Orthorhombic KRbAsOF5 from first principles

KRbAsOF5 was modelled from Rb2AsOF5 (I4mm) by replacing 50% of the Rb by K in an ordered pattern.

Method
Our DFT code relaxed the cell in r2SCAN, with our DFT code's soft PAW datasets, plane waves to 500 eV, Gaussian smearing of 0.02 eV. A copy was also relaxed with the hybrid HSE06 (VASP) and PBEsol (our DFT code).

Computing times, on virtual CPUs of a shared AMD EPYC server
Method | k-points | One run
r2SCAN (our DFT code) | 6×6×6 | 66 s on 1 CPU
PBEsol (our DFT code) | 6×6×6 | 39 s on 1 CPU
MS-PBEl (VASP) | 6×6×6 | not given
r2SCAN+D4 (our DFT code) | 6×6×6 | 2 min on 1 CPU
DSH (our DFT code) | 3×3×3 | 67 s on 1 CPU
HSE06 (VASP) | 3×3×3 | not given
One run is the wall time to compute the 9-atom cell from scratch, at fixed geometry with those k-points, plus any analysis of its bands, orbitals and charges, which differs between methods. One run of DSH (our DFT code) leaves out the run for its permittivity. Semilocal runs correct the energies, forces and stresses of HSE06 (VASP) for a coarse k-mesh, and a single run's time leaves them out.

The HSE06 k-mesh is coarse, which can put its gap about 0.05 eV off.

Structure
The crystal is orthorhombic (Imm2). Its primitive cell in JSON:
{"lattice_angstrom": [[0.4825, -6.0133, -0.0399], [6.0327, -0.0113, 0.0399], [-3.2305, 3.0416, 4.0875]], "species": ["O", "F", "F", "F", "F", "F", "As", "K", "Rb"], "fractional": [[0.0513, 0.0513, 0.0], [0.4438, 0.4438, 0.0], [0.4824, 0.4794, 0.4376], [0.4824, 0.0448, 0.0029], [0.0418, 0.0448, 0.5624], [0.0418, 0.4794, 0.9971], [0.2381, 0.2381, 0.0], [0.4927, 0.9927, 0.5], [0.0048, 0.5048, 0.5]]}

Stability
At 0 K, r2SCAN finds no imaginary vibration at the zone centre. Its r2SCAN energy of mixing from Rb2AsOF5 and K2AsOF5 in the I4mm structure is +4 meV/atom.

Properties
Method | Band gap (eV) | Formation energy (eV/atom) | Volume per atom (Å³) | Mean static permittivity
r2SCAN | 4.22 | −2.541 | 16.47 | 5.3
HSE06 | 5.47 | −2.430 | 17.25 | n/a
PBEsol | 3.42 | −2.375 | 16.69 | 6.4

In r2SCAN the gap is direct; the valence edge is mainly O p. The hybrid DSH in our DFT code disagrees on the band gap, giving 9.34 eV. Local-orbital LDA in the program CP2K disagrees on the volume per atom, giving 15.12 Å³.